Relaxed structures: SrSiSb

Hydrostatic pressure was applied to SrSiSb. The atoms and the lattice relaxed at each pressure.

SrSiSb (R3), at 0.5 GPa, relaxed in PBEsol:
{"group": "R3", "cell": {"a": 10.255, "c": 11.359}, "sites": [["Sb", "3a", 0, 0, 0.8458], ["Sb", "9b", 0.0108, 0.396, 0.5182], ["Si", "3a", 0, 0, 0.4323], ["Si", "9b", 0.1954, 0.4069, 0.0543], ["Sr", "3a", 0, 0, 0.1419], ["Sr", "9b", 0.035, 0.7819, 0.621]]}

SrSiSb (R3), at 1 GPa, relaxed in PBEsol:
{"group": "R3", "cell": {"a": 10.214, "c": 11.322}, "sites": [["Sb", "3a", 0, 0, 0.8466], ["Sb", "9b", 0.0112, 0.3958, 0.5178], ["Si", "3a", 0, 0, 0.4322], ["Si", "9b", 0.1957, 0.4064, 0.0538], ["Sr", "3a", 0, 0, 0.142], ["Sr", "9b", 0.0338, 0.7819, 0.6214]]}

SrSiSb (R3), at 1.5 GPa, relaxed in PBEsol:
{"group": "R3", "cell": {"a": 10.175, "c": 11.285}, "sites": [["Sb", "3a", 0, 0, 0.8474], ["Sb", "9b", 0.0115, 0.3956, 0.5175], ["Si", "3a", 0, 0, 0.4321], ["Si", "9b", 0.196, 0.4059, 0.0534], ["Sr", "3a", 0, 0, 0.1422], ["Sr", "9b", 0.0326, 0.7819, 0.6219]]}
